Computed properties of FePtAs6 (C2/m)

This crystal was built from FePtSb6 (C2/m) by replacing Sb by As.

How was it computed?
The geometry is from r2SCAN (VASP, 450 eV cutoff) under symmetry constraints. Single-point runs followed with the hybrid HSE06 (VASP). Values from the machine-learned potential PET-OMat-S follow a separate relaxation.

Computing times, on virtual CPUs of a shared Intel Xeon server
Method | k-points | One run
r2SCAN (VASP) | 5×5×5 | not given
r2SCAN (GPAW) | 5×5×5 | 7.9 min on 8 CPUs
TPSSh (VASP) | 3×3×3 | not given
HSE06 (VASP) | 3×3×3 | not given
PET-OMat-S | n/a | under 1 s on 1 CPU
One run is the wall time to compute the 16-atom cell from scratch, at fixed geometry with those k-points, plus any analysis of its bands, orbitals and charges, which differs between methods.

The properties listed below are for a state with no moment on Fe. Spin-orbit coupling is left out of the properties listed below, though the crystal holds Pt.

Where are the atoms?
data_FePtAs6
_symmetry_space_group_name_H-M 'C2/m'
_symmetry_Int_Tables_number 12
_cell_length_a 11.842
_cell_length_b 8.388
_cell_length_c 8.407
_cell_angle_alpha 90
_cell_angle_beta 134.77
_cell_angle_gamma 90
loop_
_atom_site_label
_atom_site_fract_x
_atom_site_fract_y
_atom_site_fract_z
Fe1 0.25 0.25 0
As1 0.1433 0 0.2853
As2 0.1664 0 0.0144
As3 0.4886 0.1477 0.1427
As4 0.147 0.1548 0.6589
Pt1 0.25 0.25 0.5

Fe has 6 As at 2.32 to 2.36 Å.

What is known of its stability?
At 0 K, PET-OMat-S finds no imaginary vibration at the zone centre.

What does the calculation predict?
Property | r2SCAN | HSE06 | PET-OMat-S
Band gap (eV) | 0.08 | 0.26 | n/a
Formation energy (eV/atom) | −0.322 | n/a | −0.302
Volume per atom (Å³) | 18.53 | n/a | 19.02
Bulk modulus (GPa) | n/a | n/a | 116

The r2SCAN gap is so narrow that the bands may be crossed or inverted.